Computed properties of Fe3Co3PdNi5 (Pmm2)

The starting structure is that of Ni3Fe (Pm-3m), with 1/3 of the Ni replaced by Co and 1/9 of the Ni replaced by Pd in one ordered arrangement.

How was it computed?
Structure relaxed by PBEsol in the program GPAW. Also run on that structure: r2SCAN (VASP). Relaxed separately: the machine-learned potential PET-OMat-S.

Computing times, on virtual CPUs of a shared Intel Xeon server
Method | k-points | One run
PBEsol (GPAW) | 10×10×3 | 17 min on 8 CPUs
r2SCAN (VASP) | 10×10×3 | not given
PET-OMat-S | n/a | under 1 s on 1 CPU
PBEsol+DMFT (w2dynamics) | 10×10×4 | not given
One run is the wall time to compute the 12-atom cell from scratch, at fixed geometry with those k-points, plus any analysis of its bands, orbitals and charges, which differs between methods. DMFT's k-points and times are for primitive cells, which can have fewer atoms, and one run covers its bands and all the iterations of its loop.

The spins were started parallel, and another order may lie lower. The k-mesh alone can make changes of about 3% in the density of states, so its trend here is hardly resolved.

What does the calculation predict?
Property | PBEsol | PET-OMat-S | r2SCAN
Formation energy (eV/atom) | −0.036 | −0.040 | n/a
Spin moment per atom (μB) | 1.39 | n/a | 1.48
Volume per atom (Å³) | 11.07 | 11.44 | n/a
Bulk modulus (GPa) | n/a | 162 | n/a

It has no band gap in PBEsol, and the states at the Fermi level are mainly Ni d and Co d. Dynamical mean-field theory (PBEsol+DMFT in w2dynamics; U = 7.3 eV and J = 0.88 eV on Co d; U = 6.6 eV and J = 0.82 eV on Fe d; U = 8.5 eV and J = 0.93 eV on Ni d; U = 5.1 eV and J = 0.7 eV on Pd d) describes the paramagnet at 600 K. Such results depend on U and J. The paramagnet is a bad metal, in which d electrons of Fe scatter too strongly to form quasiparticles, so it has no mass enhancement. It has unscreened d moments of up to 2.5 μB.

What is known of its stability?
At 0 K, PET-OMat-S finds no imaginary vibration in a supercell of 48 atoms.

Where are the atoms?
{"space_group": "Pmm2 (No. 25)", "abc_angstrom": [3.532, 3.567, 10.541], "angles": [90, 90, 90], "sites": [["Fe", "1a", 0, 0, 0.0076], ["Fe", "1a", 0, 0, 0.6576], ["Fe", "1a", 0, 0, 0.3355], ["Co", "1c", 0.5, 0, 0.8328], ["Co", "1c", 0.5, 0, 0.4962], ["Co", "1d", 0.5, 0.5, 0.658], ["Ni", "1d", 0.5, 0.5, 0.0087], ["Ni", "1b", 0, 0.5, 0.4945], ["Ni", "1b", 0, 0.5, 0.171], ["Ni", "1c", 0.5, 0, 0.1709], ["Ni", "1d", 0.5, 0.5, 0.3328], ["Pd", "1b", 0, 0.5, 0.8344]]}